Computed properties of Ti2Fe (I4/mmm)

The starting structure is a calculated one from the Open Quantum Materials Database.

How was it computed?
r2SCAN: meta-GGA DFT (our DFT code), gave the structure
HSE06: hybrid DFT (our DFT code), at the r2SCAN geometry
PBEsol: plane-wave DFT (our DFT code), relaxed for itself
MACE-MPA-0: machine-learned potential, relaxed for itself

Computing times, on virtual CPUs of a shared AMD EPYC server
Method | k-points | One run
r2SCAN (our DFT code) | 12×12×12 | 24 s on 1 CPU
r2SCAN (VASP) | 12×12×12 | not given
PBEsol (our DFT code) | 12×12×12 | 14 s on 1 CPU
r2SCAN (our DFT code, second run) | 12×12×12 | 16 s on 1 CPU
rMS-RPBEl (VASP) | 12×12×12 | not given
HSE06 (our DFT code) | 11×11×11 | 33 s on 4 CPUs
HSE12 (our DFT code) | 11×11×11 | 43 s on 4 CPUs
MACE-MPA-0 | n/a | under 1 s on 1 CPU
One run is the wall time to compute the 3-atom cell from scratch, at fixed geometry with those k-points, plus any analysis of its bands, orbitals and charges, which differs between methods.

The properties listed below are for a state with no moment on Fe. The Fermi velocity is from interpolated bands, which at times puts it 10 to 20% too low. HSE06 tends to make a metal's bands too wide and its moments too large, so a GGA is often nearer to measurement. The density of states is a broadened average over interpolated bands, and can be 20% or more from the value at the Fermi level itself.

What does the calculation predict?
Property | r2SCAN | HSE06 | PBEsol | MACE-MPA-0
Formation energy (eV/atom) | −0.095 | n/a | −0.275 | −0.228
Volume per atom (Å³) | 14.05 | n/a | 13.66 | 14.29
Bulk modulus (GPa) | n/a | n/a | 165 | 147
Density of states at E_F (states/eV per atom) | 1.07 | 0.71 | 1.16 | n/a
Shear modulus (GPa) | n/a | n/a | 69 | 53
Debye temperature from elasticity (K) | n/a | n/a | 469 | 412
Highest phonon at Γ (cm⁻¹) | n/a | n/a | 344 | 317
Mean Fermi velocity (10⁵ m/s) | 2.6 | 3.4 | 2.5 | n/a

It has no band gap in r2SCAN, and the states at the Fermi level are mainly Ti d and Fe d. It has none in HSE06 or HSE12 either.

What is known of its stability?
At 0 K, PBEsol finds no imaginary vibration at the zone centre.

Where are the atoms?
The crystal is tetragonal (I4/mmm). Its primitive cell in extended XYZ format, in Å:
3
Lattice="0 -2.9738 0 -2.9738 0 0 1.4869 -1.4869 -4.7658" pbc="T T T"
Ti -1.487 -1.487 -1.45
Ti 0 -2.974 -3.316
Fe 0 0 0